Crystal record: Zn2As2O7 (P-1)

Zn2As2O7 was modelled from Mg2V2O7 (P-1) by replacing V by As, then replacing Mg by Zn.

The geometry is from r2SCAN (VASP, 520 eV cutoff) under symmetry constraints. Single-point runs followed with the hybrid HSE06 (VASP). Values from PBEsol (VASP) follow a separate relaxation.

Computing times, on virtual CPUs of a shared Intel Xeon server
Method | k-points | One run
r2SCAN (VASP) | 5×4×2 | 3.5 min on 8 CPUs
PBEsol (VASP) | 5×4×2 | 3.7 min on 2 CPUs
PBE0-1/3 (VASP) | 3×3×1 | 7.2 min on 8 CPUs
HSE06 (VASP) | 3×3×1 | 5.9 min on 8 CPUs
One run is the wall time to compute the 22-atom cell from scratch, at fixed geometry with those k-points, plus any analysis of its bands, orbitals and charges, which differs between methods.

Optical values are for the mean permittivity over polarisations, from direct transitions, broadened by 0.1 eV or more, and lack excitons, local fields and phonons. They have a k-mesh of their own (8×6×4), which can leave them a few per cent off. For HSE06 they come from the transitions of r2SCAN, all moved by the difference between the direct gaps, which can jump by a few tenths of an eV where that gap changes its k-point or its bands. The onset of absorption is not the band gap. In tests on known crystals, it was typically 23% too low in PBEsol and 8% too low in r2SCAN, but 9% too high with the hybrid HSE06.

Property | Method and value
Band gap (eV) | r2SCAN gives 2.73, HSE06 gives 4.09, PBEsol gives 1.89
Formation energy (eV/atom) | r2SCAN gives −1.502, PBEsol gives −1.360
Volume per atom (Å³) | r2SCAN gives 12.01, PBEsol gives 12.01
Onset of strong absorption (10 per μm), in eV | r2SCAN gives 4.61, HSE06 gives 5.63, PBEsol gives 3.72

In r2SCAN the gap is indirect; the valence edge is mainly O p and Zn d; the conduction edge is mainly O s, Zn s and As s. PBE0-1/3 typically makes a semiconductor's gap 1.1 eV too wide. The hybrid PBE0-1/3 in the program VASP disagrees on the band gap, giving 5.71 eV.

At 0 K, PBEsol finds no imaginary vibration at the zone centre.

data_Zn2As2O7
_symmetry_space_group_name_H-M 'P-1'
_symmetry_Int_Tables_number 2
_cell_length_a 4.831
_cell_length_b 5.49
_cell_length_c 10.619
_cell_angle_alpha 103.29
_cell_angle_beta 99.98
_cell_angle_gamma 99.01
loop_
_atom_site_label
_atom_site_fract_x
_atom_site_fract_y
_atom_site_fract_z
O1 0.1748 0.4203 0.7843
O2 0.2075 0.0747 0.943
O3 0.2086 0.0654 0.4454
O4 0.268 0.6023 0.538
O5 0.2813 0.6029 0.053
O6 0.2702 0.3436 0.257
O7 0.4295 0.0541 0.7131
Zn1 0.9966 0.2949 0.0894
Zn2 0.0371 0.2935 0.5858
As1 0.384 0.249 0.859
As2 0.4288 0.2017 0.3621